Trigonal Pb3HgSe2Te2 from first principles

This crystal was modelled from Pb3CdSe2Te2 (R3m; itself made from PbTe by substitution) by replacing Cd by Hg.

The geometry is from HSE06 (our DFT code, 420 eV cutoff) under symmetry constraints. Values from r2SCAN (our DFT code) and the machine-learned potential PET-MAD-S 1.6 follow a separate relaxation.

Computing times, on virtual CPUs of a shared AMD EPYC server
Method | k-points | One run
HSE06 (our DFT code) | 4×4×4 | 2.1 min on 2 CPUs
r2SCAN (our DFT code) | 7×7×7 | 2.7 min on 1 CPU
OFR2 (VASP) | 7×7×7 | not given
rSCAN (VASP) | 7×7×7 | not given
RS-DDH (VASP) | 4×4×4 | not given
PET-MAD-S 1.6 | n/a | under 1 s on 1 CPU
One run is the wall time to compute the 8-atom cell from scratch, at fixed geometry with those k-points, plus any analysis of its bands, orbitals and charges, which differs between methods. One run of RS-DDH (VASP) leaves out the run for its permittivity. Semilocal runs correct the energies, forces and stresses of HSE06 (our DFT code) for a coarse k-mesh, and a single run's time leaves them out.

A machine-learned potential finds that this structure, once disturbed, distorts and gains at least 41 meV per atom. Spin-orbit coupling is left out of the properties listed below, though the crystal holds Hg, Pb and Te. The HSE06 k-mesh is coarse, which can put its gap about 0.05 eV off.

The crystal is trigonal, R3m (No. 160, hexagonal axes), with a = 4.436 Å, c = 43.572 Å. Its sites are Se 3a (0, 0, 0.2511), 3a (0, 0, 0.7450); Hg 3a (0, 0, 0.6281); Te 3a (0, 0, 0.9919), 3a (0, 0, 0.4989); Pb 3a (0, 0, 0.8832), 3a (0, 0, 0.1249), 3a (0, 0, 0.3770).

At 0 K, HSE06 finds a vibration that is very soft or unstable, though r2SCAN finds no imaginary vibration at the zone centre.

Band gap (eV): HSE06 gives 0.96, r2SCAN gives 0.60
Formation energy (eV/atom): HSE06 gives −0.403, r2SCAN gives −0.442, PET-MAD-S 1.6 gives −0.459
Volume per atom (Å³): HSE06 gives 30.94, r2SCAN gives 30.88, PET-MAD-S 1.6 gives 30.79
Harmonic-mean electron mass (m_e): r2SCAN gives 0.211
Harmonic-mean hole mass (m_e): r2SCAN gives 0.53

In HSE06 the gap is indirect. Local-orbital LDA in the program CP2K disagrees on the band gap, giving 0.04 eV. LDA in the program VASP disagrees on the band gap, giving 0.09 eV.